Orthorhombic La2Ru2SiGe from first principles

La2Ru2SiGe was derived from LaRuGe (P4/nmm) by replacing 50% of the Ge by Si in an ordered pattern.

Method
Structure relaxed by r2SCAN in a DFT program. Relaxed separately: the hybrid HSE06 and PBEsol.

Computing times, on virtual CPUs of a shared AMD EPYC server
Method | k-points | One run
r2SCAN | 6×6×6 | 1.8 min on 1 CPU
PBEsol | 6×6×6 | 82 s on 1 CPU
r2SCAN+SOC | 6×6×6 | 79 s on 4 CPUs
HISS | 6×6×6 | 98 s on 12 CPUs
HSE06 | 6×6×6 | 90 s on 12 CPUs
One run is the wall time to compute the 12-atom cell from scratch, at fixed geometry with those k-points, plus any analysis of its bands, orbitals and charges, which differs between methods.

HSE06 tends to make a metal's bands too wide and its moments too large, so a GGA is often nearer to measurement. The density of states is a broadened average over interpolated bands, and can be 20% or more from the value at the Fermi level itself.

Structure
data_La2Ru2SiGe
_symmetry_space_group_name_H-M 'Imma'
_symmetry_Int_Tables_number 74
_cell_length_a 6.067
_cell_length_b 6.071
_cell_length_c 14.286
_cell_angle_alpha 90
_cell_angle_beta 90
_cell_angle_gamma 90
loop_
_atom_site_label
_atom_site_fract_x
_atom_site_fract_y
_atom_site_fract_z
Si1 0 0.25 0.3302
Ge1 0 0.75 0.1591
Ru1 0.25 0.0028 0.25
La1 0 0.25 0.5951
La2 0 0.25 0.0945

Stability
At 0 K, r2SCAN finds no imaginary vibration at the zone centre.

Properties
Property | Method and value
Formation energy (eV/atom) | r2SCAN gives −0.798, HSE06 gives −0.887, PBEsol gives −0.746
Volume per atom (Å³) | r2SCAN gives 21.92, HSE06 gives 21.85, PBEsol gives 21.10
Bulk modulus (GPa) | HSE06 gives 70, PBEsol gives 79
Density of states within 0.4 eV of E_F (states/eV per atom) | r2SCAN gives 0.66, HSE06 gives 0.56, PBEsol gives 0.70
Shear modulus (GPa) | HSE06 gives 44, PBEsol gives 40
Debye temperature from elasticity (K) | HSE06 gives 289, PBEsol gives 276

It has no band gap in r2SCAN, and the states at the Fermi level are mainly La d and Ru d. It has none in HISS or HSE06 either.